Relaxed structures from a DFT study of Ru on Pb's site in Pb2ZrTiO6 (R3m)

They can include metastable forms and reference structures, such as a clean host or a free molecule. Learned potentials proposed many of the starting structures, and made any amorphous part.

A periodic cell (O36Pb11RuTi6Zr6, charge +1, atomic moments summing to 2.9 μB), relaxed in r2SCAN:
60
Lattice="5.7339 -6.621 -4.7477 -2.867 8.2762 -4.7477 5.7339 6.621 4.7477" pbc="T T T"
O 4.32 2.363 -7.598
Ti 2.833 1.615 -6.234
O 4.321 0.828 -5.366
O 5.539 -1.672 -5.265
O 2.964 3.336 -5.328
O 4.373 5.777 -5.285
O 7.21 5.809 -5.334
O 1.481 5.889 -5.291
Pb 3.008 -1.667 -4.919
Pb 5.493 3.39 -4.894
Pb 3.035 8.11 -4.791
Zr 5.87 -0.045 -4.038
Zr 8.529 4.983 -3.892
Zr 2.782 4.88 -3.831
O 3.049 -3.189 -2.85
O 4.135 -0.676 -2.901
O 5.517 1.722 -2.889
O 4.448 4.206 -2.9
O 1.558 9.007 -2.93
O 7.339 9.134 -2.882
O 7.234 -0.891 -2.842
O 7.114 4.014 -2.794
O 1.28 4.109 -2.775
O 2.992 6.662 -2.839
O 8.64 6.709 -2.848
O 4.32 9.008 -2.774
Pb -0.14 6.756 -2.58
Pb 5.708 -3.364 -2.461
Pb 8.787 1.767 -2.519
Pb 5.507 6.637 -2.494
Ru 3.926 1.031 -1.955
Ti 2.805 -1.786 -1.541
Ti 8.594 -1.624 -1.521
Ti 0.076 3.278 -1.488
Ti 5.817 3.4 -1.533
Ti 2.856 8.346 -1.541
O 2.799 0.066 -0.673
O 4.166 2.507 -0.69
O 9.923 2.523 -0.59
O 1.452 7.418 -0.595
O 2.897 9.915 -0.553
O 8.638 -0.013 -0.512
O 7.056 2.477 -0.473
O 5.634 4.945 -0.521
O 4.279 7.419 -0.512
O 7.19 7.454 -0.518
O 4.385 12.347 -0.486
O 1.234 2.502 -0.323
Pb -0.016 0.086 -0.056
Pb 3.051 5.092 -0.114
Pb 5.572 9.907 -0.032
Zr 2.85 1.701 0.865
Zr 8.602 1.662 0.852
Zr 5.848 6.65 0.908
O 2.973 3.384 1.915
O 7.159 5.548 1.933
O 4.246 5.725 1.862
O 4.287 10.644 1.854
O 5.617 8.351 1.963
Pb 5.601 3.437 2.216

A periodic cell (O36Pb11RuTi6Zr6, charge +3, atomic moments summing to 0.9 μB), relaxed in r2SCAN:
60
Lattice="5.7339 -6.621 -4.7477 -2.867 8.2762 -4.7477 5.7339 6.621 4.7477" pbc="T T T"
O 4.204 2.478 -7.446
Ti 2.902 1.627 -6.184
O 4.241 0.704 -5.279
O 2.762 3.316 -5.254
O 4.282 5.805 -5.291
O 7.145 5.767 -5.259
O 5.899 -1.669 -5.191
O 1.42 5.77 -5.225
Pb 6.05 3.203 -4.977
Pb 2.91 -1.494 -4.855
Pb 0.31 3.331 -4.816
Pb 2.952 8.154 -4.789
Zr 5.659 0.093 -3.814
Zr 3.053 4.832 -3.747
O 3.301 1.806 -2.935
O 6.022 1.883 -2.911
O 2.814 6.724 -2.862
O 8.501 6.787 -2.896
O 1.553 9.179 -2.851
O 4.318 -1.017 -2.812
O 7.317 -0.726 -2.835
O 0.256 1.796 -2.837
O 1.358 4.264 -2.797
O 4.253 9.038 -2.766
O 7.165 9.068 -2.809
O 1.563 -0.576 -2.664
O 7.235 4.287 -2.688
Pb 5.902 6.862 -2.611
Pb 8.485 1.467 -2.489
O 4.464 4.174 -2.512
Pb 0.303 6.516 -2.524
Pb 5.747 -3.272 -2.393
Ru 2.032 1.187 -2.026
Ti 6.013 3.497 -1.659
Ti 2.985 -1.699 -1.473
Ti 8.63 -1.695 -1.5
Ti -0.1 3.416 -1.492
Ti 2.939 8.304 -1.511
O 3.071 0.138 -0.584
O 1.516 2.389 -0.605
O 7.142 7.384 -0.58
O 1.394 7.503 -0.584
O 7.07 2.353 -0.5
O 4.234 7.417 -0.468
O 2.766 9.926 -0.457
O 4.328 12.51 -0.523
O 8.664 -0.046 -0.445
O 10.098 2.528 -0.45
O 5.874 4.792 -0.226
Pb 2.699 5.045 -0.08
Pb 11.164 -0.033 -0.032
Zr 5.64 6.581 0.777
Zr 3.032 11.657 0.831
Zr 8.552 1.77 0.876
Zr 2.763 1.565 1.012
O 2.878 3.439 1.812
O 8.44 3.494 1.934
O 4.293 5.792 2.033
O 4.416 10.78 2.018
Pb 5.754 3.355 2.247

A periodic cell (O36Pb11RuTi6Zr6, charge +3, atomic moments summing to 2.8 μB), relaxed in r2SCAN:
60
Lattice="5.7339 -6.621 -4.7477 -2.867 8.2762 -4.7477 5.7339 6.621 4.7477" pbc="T T T"
O 4.108 2.356 -7.635
Ti 2.873 1.653 -6.254
O 2.669 3.336 -5.362
O 5.751 -1.689 -5.3
O 7.191 5.783 -5.301
O 1.524 5.992 -5.27
O 4.5 -4.202 -5.15
O 4.181 0.764 -5.244
O -1.324 5.901 -5.163
Pb 3.098 -1.526 -5.095
Pb 5.951 3.523 -5.12
O 4.405 5.76 -5.117
Pb 0.161 3.233 -5.032
Pb 2.795 8.144 -4.837
Zr 8.712 5.02 -3.951
Zr 5.711 0.028 -3.895
Zr 2.839 4.927 -3.936
O 4.259 -1.121 -2.995
O 6.936 4.046 -2.981
O 1.126 4.187 -3.008
O 1.379 8.909 -2.874
O 7.135 8.909 -2.89
O 7.184 -0.923 -2.776
O 4.193 8.992 -2.831
O 2.76 6.598 -2.739
O 8.428 6.593 -2.727
Pb 5.579 -3.189 -2.595
Pb 8.88 1.704 -2.586
O 3.943 3.73 -2.586
Pb 5.895 6.761 -2.591
O 5.247 1.564 -2.537
Pb 0.202 6.603 -2.525
Ru 3.474 2.008 -1.8
Ti 2.865 -1.703 -1.66
Ti 0.034 3.348 -1.628
Ti 8.523 -1.614 -1.532
Ti 5.961 3.441 -1.543
Ti 2.92 8.293 -1.518
O 3.135 0.314 -0.895
O 1.814 2.546 -0.876
O 8.682 -0.007 -0.562
O 7.26 2.585 -0.58
O 5.717 4.989 -0.606
O 2.723 9.939 -0.571
O 1.39 7.45 -0.458
O 7.068 7.532 -0.533
O 4.179 7.434 -0.439
O 4.405 2.551 -0.314
Pb 11.246 0.051 -0.16
Pb 2.938 5.223 -0.177
Zr 8.559 1.667 0.841
Zr 5.831 6.631 0.87
Zr 2.752 1.618 0.986
O 7.221 5.604 1.918
O 4.247 5.654 1.867
O 5.607 8.327 1.949
O 8.682 3.245 2.134
O 2.869 3.266 2.061
O 4.18 10.613 2.083
Pb 5.602 3.495 2.217

A periodic cell (O36Pb11RuTi6Zr6, charge +6, atomic moments summing to 1.9 μB), relaxed in r2SCAN:
60
Lattice="5.7339 -6.621 -4.7477 -2.867 8.2762 -4.7477 5.7339 6.621 4.7477" pbc="T T T"
O 4.283 2.357 -7.486
Ti 2.893 1.653 -6.213
O 2.799 3.365 -5.387
O 5.931 -1.614 -5.331
O 4.194 0.733 -5.194
O 4.235 5.796 -5.229
O 7.084 5.829 -5.129
Pb 6.071 3.209 -4.989
O 1.291 5.779 -5.043
Pb 2.977 -1.479 -4.854
Zr 2.906 4.912 -3.945
Zr 5.696 0.076 -3.805
O 1.866 -0.025 -2.997
O 7.35 -0.77 -2.887
O 6.09 1.819 -2.878
O 1.659 3.359 -2.938
O -1.146 4.169 -2.887
O 1.547 9.053 -2.921
O 8.496 6.718 -2.813
O 7.18 9.116 -2.815
O 4.376 -1.058 -2.74
O 7.225 4.217 -2.707
O 2.832 6.538 -2.682
Pb 6.04 6.737 -2.712
O 4.25 9.027 -2.74
Pb 8.56 1.381 -2.626
Pb 5.88 -3.298 -2.512
O 4.176 3.69 -2.465
Pb 0.086 6.691 -2.445
Ru 2.01 1.646 -2.153
O 3.806 2.428 -1.884
Ti 6.064 3.378 -1.604
Ti 3.002 -1.688 -1.478
Ti 8.706 -1.699 -1.513
Ti -0.215 3.398 -1.473
Ti 2.921 8.196 -1.547
O 2.773 0.339 -0.781
O 1.354 7.575 -0.573
O 7.01 7.576 -0.618
O 4.211 12.724 -0.582
O 8.541 0.01 -0.479
O 1.437 2.522 -0.513
O 2.769 9.994 -0.546
O 9.906 2.778 -0.432
O 5.763 4.866 -0.39
Pb 5.929 9.771 -0.421
O 6.925 2.378 -0.345
O 4.18 7.527 -0.293
Pb 5.968 -0.065 -0.116
Pb 2.689 4.974 -0.117
Zr 5.638 6.547 0.731
Zr 3.058 11.611 0.799
Zr 8.608 1.711 0.857
Zr 2.803 1.565 0.987
O 2.828 3.395 1.905
O 8.381 3.509 2.016
O 4.351 5.729 2.087
Pb 5.826 3.177 2.195
O 5.8 8.166 2.333
Pb 5.629 6.474 4.589

A periodic cell (O36Pb11RuTi6Zr6, charge +5, atomic moments summing to 0.9 μB), relaxed in r2SCAN:
60
Lattice="5.7339 -6.621 -4.7477 -2.867 8.2762 -4.7477 5.7339 6.621 4.7477" pbc="T T T"
O 4.177 2.492 -7.461
Ti 2.891 1.626 -6.185
O 4.233 0.702 -5.272
O 4.269 5.824 -5.269
O 5.895 -1.669 -5.184
O 2.75 3.316 -5.235
O 1.383 5.756 -5.219
O 7.137 5.773 -5.238
Pb 2.942 -1.462 -4.941
Pb 6.036 3.212 -4.947
Pb 0.341 3.374 -4.894
Pb 3.045 8.158 -4.79
Pb 8.308 8.231 -4.777
Zr 5.679 0.079 -3.812
Zr 3.052 4.848 -3.728
O 3.257 1.824 -3.023
O 5.958 1.867 -2.887
O 8.501 6.768 -2.874
O 1.531 9.144 -2.878
O 4.305 -0.994 -2.801
O 7.328 -0.722 -2.826
O 1.331 4.231 -2.814
O 2.807 6.717 -2.837
O 4.245 9.032 -2.793
O 7.145 9.052 -2.778
O 1.637 -0.497 -2.717
O 0.368 1.684 -2.698
O 7.213 4.264 -2.724
Pb 5.913 6.863 -2.635
Pb 8.492 1.48 -2.505
O 4.419 4.126 -2.48
Pb 0.317 6.564 -2.53
Pb 5.792 -3.26 -2.385
Ru 2.074 1.205 -2.059
Ti 6.01 3.473 -1.668
Ti 2.989 -1.772 -1.532
Ti 8.641 -1.682 -1.485
Ti -0.095 3.469 -1.501
Ti 2.943 8.309 -1.511
O 2.913 0.226 -0.674
O 1.688 2.436 -0.691
O 7.142 7.385 -0.555
O 1.394 7.512 -0.577
O 4.297 12.565 -0.551
O 7.102 2.354 -0.521
O 2.769 9.945 -0.497
O 8.653 -0.044 -0.429
O 10.178 2.487 -0.438
O 4.23 7.437 -0.439
O 5.868 4.77 -0.22
Pb 2.712 5.073 -0.096
Zr 5.617 6.525 0.721
Zr 3.027 11.655 0.818
Zr 8.581 1.761 0.851
Zr 2.766 1.608 1.066
O 2.86 3.452 1.845
O 8.425 3.484 1.936
O 4.395 10.73 2.026
O 4.318 5.793 2.057
Pb 5.742 3.328 2.248

A periodic cell (O36Pb11RuTi6Zr6, charge +4), relaxed in r2SCAN:
60
Lattice="5.7339 -6.621 -4.7477 -2.867 8.2762 -4.7477 5.7339 6.621 4.7477" pbc="T T T"
O 4.266 2.58 -7.365
O 1.437 2.601 -7.28
Ti 2.959 1.666 -6.395
O 1.527 5.51 -5.355
Pb 5.962 3.273 -5.342
Pb 0.331 3.24 -5.248
O 4.433 5.866 -5.152
O 5.557 -1.816 -5.119
O 4.181 0.785 -5.134
O 7.097 5.724 -5.114
O 2.847 3.149 -4.973
Zr 5.77 -0.046 -4
Zr 3.038 4.966 -3.975
Pb 3.053 1.644 -3.095
Pb 8.406 1.945 -3.065
Pb 6.083 6.525 -3.097
Pb 5.738 -3.488 -2.994
O 2.667 6.731 -2.862
O 5.727 1.708 -2.763
Pb 0.251 6.715 -2.759
O 7.26 -0.833 -2.715
O 4.236 -0.727 -2.665
O 1.327 4.202 -2.741
O 7.094 4.171 -2.688
O 8.51 6.629 -2.655
O 4.184 9.16 -2.746
O 4.255 4.134 -2.552
O 1.382 9.19 -2.632
Ti 8.524 -1.773 -1.685
Ti 0.034 3.447 -1.666
Ti 2.862 8.263 -1.715
Ti 5.805 3.329 -1.635
Ti 3.155 -1.841 -1.507
Pb 5.654 0.16 -0.655
Pb 8.668 5.072 -0.7
Pb 2.888 4.658 -0.553
O 4.478 12.331 -0.644
O 10.235 2.192 -0.451
O 7.165 2.433 -0.512
O 1.355 7.456 -0.535
O 4.134 7.474 -0.484
O 8.973 -0.021 -0.44
O 1.473 2.657 -0.429
O 3.154 -0.275 -0.265
O 4.407 2.403 -0.334
O 5.711 4.808 -0.25
O 7.194 7.45 -0.264
O 2.73 9.831 -0.313
O 0.482 -0.165 -0.185
Zr 5.559 6.649 0.508
Zr 2.791 1.505 0.628
Zr 3.043 11.694 0.575
Zr 8.493 1.733 0.851
Pb 5.526 3.16 1.739
O 8.7 3.511 1.773
O 2.999 3.413 1.926
O 4.235 10.63 2.077
O 5.69 8.106 2.197
O 4.481 5.863 2.251
Ru 4.993 7.065 3.669

A periodic cell (O36Pb11RuTi6Zr6, charge +5, net moment 1 μB), relaxed in HSE06:
60
Lattice="5.7339 -6.621 -4.7477 -2.867 8.2762 -4.7477 5.7339 6.621 4.7477" pbc="T T T"
O 4.065 2.341 -7.754
Ti 2.859 1.734 -6.043
O 4.278 0.814 -5.384
O 4.262 5.79 -5.251
O 1.417 5.747 -5.241
O 7.122 5.698 -5.226
O 5.727 -1.862 -5.129
O 2.766 3.238 -5.142
Pb 0.09 3.367 -4.885
Pb 5.789 3.341 -4.773
Ru 5.742 -5.654 -4.416
Zr 5.692 -0.008 -3.956
Zr 2.926 4.926 -3.827
O 7.394 8.934 -3.024
O 5.855 1.746 -2.888
O 2.82 6.701 -2.868
O 7.183 -0.887 -2.821
O 4.234 -0.85 -2.791
O 4.43 4.126 -2.775
O 1.31 4.181 -2.75
O 7.095 4.242 -2.784
O 1.408 8.941 -2.671
O 4.197 9.022 -2.709
Pb 0.274 6.716 -2.569
Pb 5.832 -2.925 -2.486
Pb 8.337 1.462 -2.483
Pb 2.927 1.337 -2.407
Pb 5.672 6.413 -2.427
Ti -0.047 3.488 -1.696
Ti 5.719 3.333 -1.464
Ti 2.915 8.18 -1.469
Ti 2.882 -1.709 -1.41
Ti 8.66 -1.672 -1.408
O 7.197 7.382 -0.659
O 1.478 7.241 -0.559
O 2.975 -0.079 -0.504
O 8.434 -0.061 -0.519
O 4.33 2.441 -0.512
O 7.236 2.499 -0.539
O 5.776 4.892 -0.467
O 4.272 7.298 -0.537
O 4.349 12.258 -0.504
O 1.241 2.149 -0.335
O 10.252 2.144 -0.335
O 2.8 9.718 -0.325
Pb 5.782 -0.174 -0.126
Pb 8.489 4.903 -0.017
Pb 2.847 5.022 0.002
Zr 2.865 11.348 0.715
Zr 8.396 1.62 0.909
Zr 3.085 1.684 0.925
Zr 5.689 6.694 0.939
O 5.795 8.443 1.846
O 2.782 3.349 1.948
O 8.611 3.349 1.893
O 4.214 5.677 1.924
O 7.24 5.707 1.892
O 4.304 10.772 2.071
Pb 5.789 3.638 2.221
O 5.748 6.273 4.131

A periodic cell (O36Pb11RuTi6Zr6, charge +4), relaxed in HSE06:
60
Lattice="5.7339 -6.621 -4.7477 -2.867 8.2762 -4.7477 5.7339 6.621 4.7477" pbc="T T T"
O 4.079 2.356 -7.725
Ti 2.861 1.759 -6.079
O 4.281 0.819 -5.39
O 5.728 -1.806 -5.154
O 1.418 5.743 -5.234
O 7.119 5.688 -5.222
O 4.265 5.783 -5.248
O 2.777 3.237 -5.13
Pb 0.096 3.338 -4.819
Pb 5.785 3.372 -4.755
Pb 2.908 8.137 -4.841
Ru 5.741 -5.701 -4.436
Zr 5.681 0.02 -3.929
Zr 2.913 4.929 -3.813
O 7.384 8.95 -2.991
O 5.854 1.765 -2.87
O 2.819 6.701 -2.857
O 4.238 -0.868 -2.795
O 7.179 -0.886 -2.825
O 4.433 4.13 -2.771
O 7.105 4.239 -2.786
O 1.335 4.142 -2.726
O 1.41 8.946 -2.694
O 4.2 9.021 -2.734
Pb 5.825 -2.936 -2.489
Pb 8.367 1.473 -2.453
Pb 0.247 6.732 -2.533
Pb 2.837 1.38 -2.369
Pb 5.689 6.435 -2.426
Ti -0.045 3.462 -1.619
Ti 2.916 8.185 -1.484
Ti 2.893 -1.708 -1.405
Ti 8.654 -1.683 -1.402
Ti 5.709 3.313 -1.449
O 7.205 7.377 -0.668
O 1.47 7.268 -0.554
O 2.97 -0.078 -0.512
O 8.44 -0.059 -0.526
O 4.319 2.446 -0.498
O 7.232 2.486 -0.533
O 5.781 4.889 -0.468
O 4.275 7.3 -0.547
O 4.352 12.264 -0.496
O 1.249 2.204 -0.367
O 10.249 2.209 -0.351
O 2.814 9.729 -0.347
Pb 8.499 4.911 -0.007
Pb 2.824 5.037 0.016
Zr 2.884 11.334 0.722
Zr 8.46 1.622 0.913
Zr 3.022 1.683 0.93
Zr 5.687 6.672 0.922
O 5.809 8.417 1.832
O 8.588 3.357 1.899
O 4.213 5.67 1.921
O 7.237 5.707 1.89
O 2.787 3.358 1.955
O 4.316 10.733 2.065
Pb 5.81 3.611 2.229
O 5.74 6.244 4.122

A periodic cell (O36Pb11RuTi6Zr6, charge +3, net moment 3 μB), relaxed in HSE06:
60
Lattice="5.7339 -6.621 -4.7477 -2.867 8.2762 -4.7477 5.7339 6.621 4.7477" pbc="T T T"
O 3.86 2.529 -7.983
Ti 2.888 1.626 -6.09
O 4.309 0.766 -5.395
O 7.199 5.559 -5.447
O 1.476 5.791 -5.361
O 5.68 -1.823 -5.172
O 2.886 3.222 -5.224
O 4.453 5.809 -5.159
O 4.724 -4.58 -4.988
Pb 5.91 3.377 -4.913
Pb 3.002 -1.562 -4.829
Pb -0.015 3.445 -4.815
Ru 7.976 8.637 -4.174
Zr 2.924 4.962 -3.947
Zr 8.606 5.049 -3.949
Zr 5.865 0.008 -3.84
O 8.33 6.958 -3.179
O 4.254 -0.86 -2.881
O 5.706 1.781 -2.915
O 1.237 4.199 -2.907
O 6.977 4.244 -2.91
O 2.763 6.702 -2.893
O 1.293 8.976 -2.767
O 4.09 9.103 -2.817
O 7.276 -0.821 -2.656
Pb 8.801 1.906 -2.724
O 4.249 4.082 -2.708
O 7.083 9.131 -2.671
Pb 5.541 -3.135 -2.629
Pb 3.123 1.724 -2.52
Pb 5.694 6.471 -2.504
Pb 0.233 6.665 -2.499
Ti 8.602 -1.772 -1.577
Ti 2.824 -1.616 -1.506
Ti 0.216 3.331 -1.537
Ti 5.756 3.333 -1.535
Ti 2.899 8.271 -1.483
O 7.282 2.511 -0.686
O 1.654 2.594 -0.734
O 1.465 7.294 -0.563
O 4.397 12.254 -0.559
O 2.983 -0.067 -0.537
O 4.406 2.385 -0.51
O 5.696 4.91 -0.524
O 7.254 7.344 -0.524
O 4.256 7.373 -0.55
O 2.787 9.743 -0.33
O 9.144 -0.158 -0.203
Pb 3.048 5.042 -0.163
Pb 5.494 -0.088 -0.099
Zr 2.827 1.676 0.806
Zr 8.314 1.715 0.823
Zr 5.789 6.659 0.911
O 8.727 3.383 1.785
O 2.806 3.379 1.903
O 4.295 5.644 1.873
O 7.224 5.66 1.942
O 5.642 8.414 1.86
O 4.166 10.66 2.025
Pb 5.673 3.551 2.177

A periodic cell (O36Pb11RuTi6Zr6, charge +2, net moment 2 μB), relaxed in HSE06:
60
Lattice="5.7339 -6.621 -4.7477 -2.867 8.2762 -4.7477 5.7339 6.621 4.7477" pbc="T T T"
O 3.86 2.534 -8.021
Ti 2.853 1.622 -6.147
O 4.289 0.788 -5.415
O 7.189 5.551 -5.44
O 1.472 5.814 -5.361
O 2.884 3.265 -5.302
O 5.71 -1.769 -5.213
O 4.441 5.822 -5.172
O 4.644 -4.45 -5.048
Pb 5.901 3.373 -4.886
Pb 2.989 -1.541 -4.802
Pb -0.021 3.413 -4.773
Pb 2.669 8.198 -4.799
Ru 8.005 8.603 -4.249
Zr 2.905 4.936 -3.925
Zr 8.601 5.076 -3.934
Zr 5.87 -0.003 -3.834
O 8.331 6.93 -3.109
O 4.234 -0.834 -2.907
O 5.7 1.77 -2.905
O 1.241 4.177 -2.924
O 7.003 4.197 -2.917
O 2.768 6.69 -2.894
O 1.326 8.985 -2.791
O 4.128 9.075 -2.85
O 7.293 -0.808 -2.67
O 4.265 4.07 -2.74
O 7.083 9.118 -2.691
Pb 5.554 -3.246 -2.57
Pb 8.78 1.92 -2.649
Pb 3.116 1.692 -2.505
Pb 5.698 6.527 -2.482
Pb 0.22 6.593 -2.454
Ti 8.599 -1.748 -1.55
Ti 2.834 -1.62 -1.496
Ti 0.152 3.28 -1.472
Ti 5.764 3.329 -1.529
Ti 2.906 8.281 -1.48
O 7.277 2.499 -0.666
O 1.633 2.598 -0.718
O 2.988 -0.037 -0.568
O 1.463 7.327 -0.562
O 4.272 7.378 -0.562
O 4.395 2.42 -0.514
O 5.714 4.917 -0.543
O 7.244 7.365 -0.501
O 4.387 12.288 -0.543
O 2.816 9.763 -0.375
O 9.163 -0.162 -0.292
Pb 3.03 4.987 -0.128
Zr 2.823 1.658 0.813
Zr 8.402 1.734 0.841
Zr 5.778 6.645 0.912
O 8.696 3.411 1.827
O 2.794 3.369 1.893
O 4.299 5.613 1.855
O 7.216 5.664 1.936
O 5.642 8.401 1.864
O 4.176 10.663 2.008
Pb 5.685 3.523 2.197

A periodic cell (O36Pb11RuTi6Zr6, charge +1, net moment 3 μB), relaxed in HSE06:
60
Lattice="5.7339 -6.621 -4.7477 -2.867 8.2762 -4.7477 5.7339 6.621 4.7477" pbc="T T T"
O 4.131 2.447 -7.764
Ti 2.819 1.707 -6.212
O 4.342 0.831 -5.394
O 5.773 -1.67 -5.303
O 2.924 3.258 -5.269
O 7.031 5.696 -5.257
O 1.346 5.833 -5.276
O 4.258 5.796 -5.345
Pb 5.663 3.347 -4.793
Pb 0.012 3.298 -4.745
Ru -1.796 7.638 -4.314
Zr 5.66 0.058 -3.912
Zr 8.556 4.842 -3.904
Zr 2.905 5.01 -3.91
O 8.578 6.726 -2.99
O 4.186 -0.902 -2.859
O 7.142 -0.925 -2.907
O 5.804 1.742 -2.864
O 1.407 4.095 -2.892
O 4.388 4.068 -2.89
O 4.178 9.12 -2.927
O 7.105 4.064 -2.825
O 2.925 6.725 -2.846
O 1.463 9.03 -2.833
Pb 5.994 -3.136 -2.554
O 7.106 8.987 -2.639
Pb 2.645 1.824 -2.486
Pb 8.433 1.63 -2.398
Pb 0.233 6.503 -2.409
Pb 5.762 6.711 -2.426
Ti 2.993 -1.722 -1.668
Ti 8.703 -1.657 -1.46
Ti 5.708 3.331 -1.488
Ti 2.902 8.273 -1.509
Ti -0.049 3.285 -1.449
O 2.619 0.009 -0.579
O 1.481 2.624 -0.584
O 5.744 4.956 -0.562
O 4.376 7.512 -0.585
O 2.941 9.949 -0.598
O 8.468 -0.003 -0.538
O 4.326 2.459 -0.539
O 7.137 2.5 -0.549
O 10.035 2.517 -0.514
O 7.272 7.333 -0.528
O 1.541 7.425 -0.515
O 4.172 12.575 -0.547
Pb 8.426 5.058 -0.161
Pb 5.899 0.075 -0.06
Pb 2.73 5.007 -0.046
Zr 2.961 1.717 0.843
Zr 8.758 1.604 0.884
Zr 5.67 6.595 0.933
O 7.212 5.664 1.787
O 2.744 3.388 1.903
O 4.149 5.742 1.918
O 5.835 8.379 1.876
O 4.392 10.717 1.87
O 8.47 3.352 1.974
Pb 5.945 3.239 2.194

A periodic cell (O36Pb11RuTi6Zr6, net moment 2 μB), relaxed in HSE06:
60
Lattice="5.7339 -6.621 -4.7477 -2.867 8.2762 -4.7477 5.7339 6.621 4.7477" pbc="T T T"
O 4.113 2.458 -7.673
Ti 2.846 1.704 -6.224
O 4.327 0.823 -5.357
O 5.762 -1.697 -5.292
O 2.88 3.256 -5.253
O 7.054 5.719 -5.278
O 1.361 5.821 -5.296
O 4.275 5.772 -5.348
Pb 0.039 3.308 -4.76
Pb 5.738 3.37 -4.78
Ru -1.749 7.619 -4.314
Zr 5.665 0.046 -3.906
Zr 8.586 4.929 -3.9
Zr 2.917 5.013 -3.906
O 4.196 -0.931 -2.893
O 7.144 -0.937 -2.89
O 5.796 1.732 -2.858
O 1.405 4.103 -2.894
O 4.378 4.054 -2.887
O 7.105 4.073 -2.867
O 2.906 6.736 -2.865
O 8.566 6.731 -2.916
O 1.435 9.017 -2.851
O 4.151 9.153 -2.93
O 7.067 8.991 -2.632
Pb 5.937 -3.117 -2.531
Pb 2.695 1.836 -2.493
Pb 8.425 1.663 -2.414
Pb 0.238 6.503 -2.398
Pb 5.824 6.733 -2.414
Ti 2.937 -1.684 -1.603
Ti 8.695 -1.641 -1.476
Ti -0.05 3.278 -1.469
Ti 5.692 3.335 -1.479
Ti 2.899 8.274 -1.49
O 2.748 0.015 -0.629
O 7.129 2.494 -0.571
O 1.471 2.582 -0.602
O 5.726 4.952 -0.55
O 4.372 7.524 -0.593
O 2.89 9.941 -0.595
O 4.239 12.476 -0.592
O 8.462 -0.009 -0.549
O 4.316 2.48 -0.535
O 10.027 2.508 -0.54
O 7.244 7.341 -0.526
O 1.535 7.432 -0.505
Pb 8.489 5.025 -0.086
Pb 5.851 0.096 -0.041
Pb 2.756 4.953 -0.021
Zr 2.869 1.651 0.846
Zr 8.743 1.616 0.874
Zr 5.686 6.604 0.922
O 7.211 5.696 1.828
O 2.755 3.39 1.864
O 8.482 3.375 1.887
O 4.143 5.756 1.897
O 5.818 8.391 1.857
O 4.394 10.731 1.865
Pb 5.917 3.195 2.192

A periodic cell (O36Pb11RuTi6Zr6, charge -1, net moment 1 μB), relaxed in HSE06:
60
Lattice="5.7339 -6.621 -4.7477 -2.867 8.2762 -4.7477 5.7339 6.621 4.7477" pbc="T T T"
O 4.053 2.524 -7.609
Ti 2.877 1.714 -6.237
O 4.327 0.816 -5.352
O 4.271 5.752 -5.352
O 7.048 5.709 -5.283
O 1.356 5.805 -5.273
O 5.774 -1.735 -5.245
O 2.83 3.249 -5.219
Pb 0.107 3.291 -4.789
Pb 5.825 3.407 -4.782
Ru -1.645 7.544 -4.222
Zr 5.67 0.039 -3.906
Zr 2.941 4.995 -3.895
Zr 8.66 5.001 -3.918
O 4.202 -0.92 -2.886
O 7.149 -0.944 -2.882
O 1.431 4.082 -2.875
O 4.413 4.058 -2.879
O 7.161 4.051 -2.904
O 2.932 6.74 -2.866
O 8.514 6.754 -2.869
O 4.131 9.186 -2.94
O 5.813 1.726 -2.848
O 1.411 8.993 -2.838
O 7.031 9.007 -2.608
Pb 5.94 -3.143 -2.532
Pb 8.389 1.743 -2.456
Pb 2.662 1.781 -2.501
Pb 0.256 6.52 -2.467
Pb 5.888 6.748 -2.417
Ti 2.918 -1.692 -1.58
Ti 8.686 -1.632 -1.481
Ti -0.049 3.284 -1.465
Ti 5.67 3.322 -1.472
Ti 2.907 8.274 -1.471
O 4.239 12.433 -0.665
O 2.766 -0.002 -0.634
O 7.142 2.491 -0.585
O 10.027 2.491 -0.561
O 1.477 2.56 -0.606
O 5.739 4.947 -0.553
O 4.39 7.54 -0.594
O 2.878 9.95 -0.598
O 8.455 -0.033 -0.531
O 4.325 2.478 -0.519
O 7.231 7.349 -0.507
O 1.572 7.462 -0.455
Pb 8.495 5.047 -0.078
Pb 5.851 0.08 -0.033
Pb 2.744 4.897 -0.006
Zr 2.816 1.583 0.849
Zr 8.736 1.622 0.859
Zr 5.681 6.6 0.915
O 2.741 3.37 1.845
O 7.224 5.716 1.816
O 8.502 3.389 1.857
O 4.147 5.735 1.899
O 5.834 8.384 1.855
O 4.422 10.75 1.872
Pb 5.901 3.19 2.191
